Relaxed structures: Hf5Te4

In Hf5Te4, one Hf atom in 15 (13-fold site) was replaced by Sc, Sn or W. All runs used one cell of 27 atoms, in which the atoms and the lattice relaxed.

Sc substituting for Hf (13-fold site) in Hf5Te4 (I4/m), 1 in 15, relaxed in r2SCAN:
27
Lattice="5.3812 -5.3185 5.7073 -5.4181 -5.3553 5.7073 5.3812 -5.3185 -5.7073" pbc="T T T"
Te 5.943 -8.332 -1.915
Te 2.372 -5.916 -1.905
Te 2.976 -10.094 0
Sc 3.987 -7.396 0
Hf 3.357 -3.919 0
Te 0.573 -3.062 0
Hf -1.407 -2.042 1.847
Hf 2.008 -12.083 1.893
Hf 8.728 -9.23 1.916
Hf 1.324 -8.65 1.926
Te 5.943 -8.332 1.915
Te 2.372 -5.916 1.905
Hf 6.705 -13.968 3.781
Hf -0.027 -10.662 3.785
Te 3.008 -10.103 3.798
Te -0.597 -7.616 3.816
Hf -3.373 -6.765 3.814
Hf 3.346 -3.911 3.791
Hf 3.974 -7.36 3.861
Te 4.774 -12.951 5.707
Hf 2.002 -12.064 5.707
Hf 1.378 -8.636 5.707
Te 2.319 -5.863 5.707
Hf 5.37 -5.323 5.707
Hf -0.027 -10.662 7.63
Te 3.008 -10.103 7.616
Te -0.597 -7.616 7.598

Sc substituting for Hf (13-fold site) in Hf5Te4 (I4/m), 1 in 15, relaxed in PBEsol:
27
Lattice="5.3194 -5.2809 5.6036 -5.3487 -5.3103 5.6036 5.3194 -5.2809 -5.6036" pbc="T T T"
Te 5.859 -8.3 -1.872
Te 2.302 -5.846 -1.869
Te 2.996 -10.038 0
Sc 3.914 -7.335 0
Hf 3.316 -3.883 0
Te 0.55 -3.065 0
Hf -1.407 -2.022 1.827
Hf 1.989 -11.996 1.861
Hf 8.626 -9.161 1.876
Hf 1.346 -8.581 1.885
Te 5.859 -8.3 1.872
Te 2.302 -5.846 1.869
Hf 6.666 -13.862 3.719
Hf -0.021 -10.583 3.722
Te 3.019 -10.043 3.729
Te -0.571 -7.533 3.742
Hf -3.331 -6.715 3.743
Hf 3.306 -3.88 3.728
Hf 3.912 -7.303 3.777
Te 4.744 -12.826 5.604
Hf 1.989 -11.98 5.604
Hf 1.381 -8.574 5.604
Te 2.257 -5.812 5.604
Hf 5.312 -5.285 5.604
Hf -0.021 -10.583 7.485
Te 3.019 -10.043 7.478
Te -0.571 -7.533 7.465

Sc substituting for Hf (13-fold site) in Hf5Te4 (I4/m), 1 in 15, relaxed in HSE06:
27
Lattice="5.4009 -5.3431 5.61 -5.4434 -5.3856 5.61 5.4009 -5.3431 -5.61" pbc="T T T"
Te 5.947 -8.376 -1.88
Te 2.378 -5.92 -1.871
Te 2.989 -10.164 0
Sc 3.98 -7.454 0
Hf 3.352 -3.915 0
Te 0.558 -3.08 0
Hf -1.439 -2.082 1.826
Hf 2.029 -12.169 1.862
Hf 8.74 -9.253 1.876
Hf 1.358 -8.658 1.885
Te 5.947 -8.376 1.88
Te 2.378 -5.92 1.871
Hf 6.759 -14.001 3.725
Hf -0.032 -10.719 3.714
Te 3.01 -10.169 3.732
Te -0.59 -7.658 3.746
Hf -3.372 -6.826 3.748
Hf 3.339 -3.91 3.734
Hf 3.962 -7.425 3.784
Te 4.802 -13.007 5.61
Hf 2.019 -12.149 5.61
Hf 1.397 -8.652 5.61
Te 2.327 -5.883 5.61
Hf 5.392 -5.348 5.61
Hf -0.032 -10.719 7.506
Te 3.01 -10.169 7.488
Te -0.59 -7.658 7.474

Sn substituting for Hf (13-fold site) in Hf5Te4 (I4/m), 1 in 15, relaxed in r2SCAN:
27
Lattice="5.353 -5.5352 5.7264 -5.2227 -5.4062 5.7264 5.353 -5.5352 -5.7264" pbc="T T T"
Te 2.136 -5.919 -2.061
Te 6.003 -8.605 -1.898
Hf 5.316 -5.581 -1.86
Te 3.201 -10.643 0
Sn 3.71 -7.357 0
Hf 3.265 -4.108 0
Te 0.564 -3.029 0
Hf 1.601 -8.865 1.795
Hf 8.723 -9.625 1.875
Te 6.003 -8.605 1.898
Hf 5.316 -5.581 1.86
Hf 2.206 -12.441 1.955
Hf -1.402 -2.037 1.959
Te 2.136 -5.919 2.061
Te 3.144 -10.391 3.789
Te -0.417 -7.942 3.817
Hf 3.951 -7.572 3.768
Hf -3.147 -6.905 3.772
Hf 6.954 -14.4 3.932
Hf 3.37 -4.09 3.852
Te 4.928 -13.368 5.726
Hf 2.241 -12.412 5.726
Hf 1.537 -8.944 5.726
Te 2.391 -6.116 5.726
Hf -5.179 -5.41 5.726
Te -0.417 -7.942 7.636
Te 3.144 -10.391 7.664

Sn substituting for Hf (13-fold site) in Hf5Te4 (I4/m), 1 in 15, relaxed in PBEsol:
27
Lattice="5.2939 -5.4565 5.6415 -5.1724 -5.3363 5.6415 5.2939 -5.4565 -5.6415" pbc="T T T"
Te 2.098 -5.838 -2.033
Te 5.894 -8.534 -1.874
Hf 5.266 -5.492 -1.863
Te 3.186 -10.49 0
Sn 3.693 -7.258 0
Hf 3.249 -4.043 0
Te 0.558 -3.039 0
Hf 8.623 -9.469 1.848
Hf 1.581 -8.747 1.786
Hf 2.166 -12.284 1.934
Te 5.894 -8.534 1.874
Hf 5.266 -5.492 1.863
Hf -1.386 -2.009 1.891
Te 2.098 -5.838 2.033
Te 3.136 -10.266 3.743
Hf -3.128 -6.828 3.708
Te -0.405 -7.785 3.759
Hf 3.908 -7.466 3.751
Hf 3.329 -4.012 3.794
Hf 6.875 -14.203 3.856
Te 4.887 -13.148 5.642
Hf 2.181 -12.258 5.642
Hf 1.518 -8.813 5.642
Te 2.315 -6 5.642
Hf -5.129 -5.342 5.642
Te 3.136 -10.266 7.54
Te -0.405 -7.785 7.524

Sn substituting for Hf (13-fold site) in Hf5Te4 (I4/m), 1 in 15, relaxed in HSE06:
27
Lattice="5.3692 -5.5296 5.6794 -5.2335 -5.3958 5.6794 5.3692 -5.5296 -5.6794" pbc="T T T"
Te 2.142 -5.909 -2.046
Te 6.008 -8.596 -1.876
Hf 5.332 -5.575 -1.829
Te 3.201 -10.627 0
Sn 3.71 -7.353 0
Hf 3.256 -4.088 0
Te 0.556 -3.029 0
Hf 1.613 -8.846 1.789
Hf 5.332 -5.575 1.829
Hf 2.233 -12.444 1.944
Hf 8.735 -9.595 1.864
Te 6.008 -8.596 1.876
Hf -1.411 -2.04 1.948
Te 2.142 -5.909 2.046
Hf 3.958 -7.57 3.731
Hf -3.136 -6.914 3.735
Te 3.161 -10.387 3.758
Te -0.402 -7.923 3.791
Hf 3.366 -4.066 3.816
Hf 6.982 -14.376 3.891
Te 4.963 -13.352 5.679
Hf 2.28 -12.413 5.679
Hf 1.562 -8.919 5.679
Te 2.407 -6.099 5.679
Hf -5.192 -5.405 5.679
Te 3.161 -10.387 7.601
Te -0.402 -7.923 7.568

W substituting for Hf (13-fold site) in Hf5Te4 (I4/m), 1 in 15, relaxed in r2SCAN:
27
Lattice="5.3337 -5.3626 5.6708 -5.298 -5.3268 5.6708 5.3337 -5.3626 -5.6708" pbc="T T T"
Te 5.86 -8.429 -1.88
Te 2.313 -5.941 -1.825
Hf 5.317 -5.391 -1.83
Hf 0.036 -10.677 0
Te 3.103 -10.109 0
W 4.048 -7.284 0
Hf 3.279 -3.938 0
Te 0.534 -2.992 0
Te 2.313 -5.941 1.825
Hf 5.317 -5.391 1.83
Hf 2.068 -12.099 1.906
Hf 8.616 -9.316 1.9
Hf 1.459 -8.663 1.858
Te 5.86 -8.429 1.88
Hf -1.41 -1.998 1.928
Hf 3.924 -7.361 3.742
Hf 6.792 -14.026 3.813
Te 3.051 -10.136 3.789
Te -0.514 -7.676 3.775
Hf -3.265 -6.736 3.765
Hf 3.282 -3.954 3.77
Te 4.802 -13.026 5.671
Hf 2.053 -12.131 5.671
Hf 1.448 -8.662 5.671
Te 2.317 -5.922 5.671
Te 3.051 -10.136 7.553
Te -0.514 -7.676 7.567

W substituting for Hf (13-fold site) in Hf5Te4 (I4/m), 1 in 15, relaxed in PBEsol:
27
Lattice="5.2745 -5.3094 5.5817 -5.242 -5.2769 5.5817 5.2745 -5.3094 -5.5817" pbc="T T T"
Te 5.78 -8.371 -1.845
Te 2.257 -5.866 -1.794
Hf 5.258 -5.334 -1.808
Hf 0.033 -10.575 0
Te 3.102 -10.029 0
W 3.959 -7.244 0
Hf 3.252 -3.882 0
Te 0.515 -2.996 0
Hf 1.457 -8.579 1.825
Te 5.78 -8.371 1.845
Te 2.257 -5.866 1.794
Hf 5.258 -5.334 1.808
Hf 2.037 -11.987 1.877
Hf 8.526 -9.222 1.871
Hf -1.403 -1.979 1.897
Te 3.049 -10.05 3.73
Te -0.496 -7.567 3.71
Hf 3.871 -7.289 3.685
Hf -3.238 -6.677 3.705
Hf 3.252 -3.912 3.711
Hf 6.732 -13.888 3.756
Te 4.76 -12.869 5.582
Hf 2.028 -12.015 5.582
Hf 1.433 -8.583 5.582
Te 2.254 -5.851 5.582
Te 3.049 -10.05 7.433
Te -0.496 -7.567 7.453

W substituting for Hf (13-fold site) in Hf5Te4 (I4/m), 1 in 15, relaxed in HSE06:
27
Lattice="5.3283 -5.3715 5.6358 -5.2779 -5.3212 5.6358 5.3283 -5.3715 -5.6358" pbc="T T T"
Te 5.841 -8.436 -1.862
Te 2.307 -5.936 -1.804
Hf 5.307 -5.404 -1.808
Hf 0.053 -10.678 0
Te 3.128 -10.134 0
W 4.008 -7.324 0
Hf 3.259 -3.923 0
Te 0.519 -2.985 0
Hf 1.495 -8.657 1.836
Te 2.307 -5.936 1.804
Hf 5.307 -5.404 1.808
Hf 2.094 -12.114 1.896
Hf 8.594 -9.321 1.888
Te 5.841 -8.436 1.862
Hf -1.419 -1.999 1.924
Te -0.487 -7.681 3.747
Hf 3.91 -7.37 3.711
Hf -3.235 -6.743 3.74
Hf 3.266 -3.95 3.748
Hf 6.823 -14.029 3.8
Te 3.063 -10.149 3.766
Te 4.822 -13.038 5.636
Hf 2.085 -12.149 5.636
Hf 1.468 -8.662 5.636
Te 2.316 -5.92 5.636
Te 3.063 -10.149 7.505
Te -0.487 -7.681 7.525
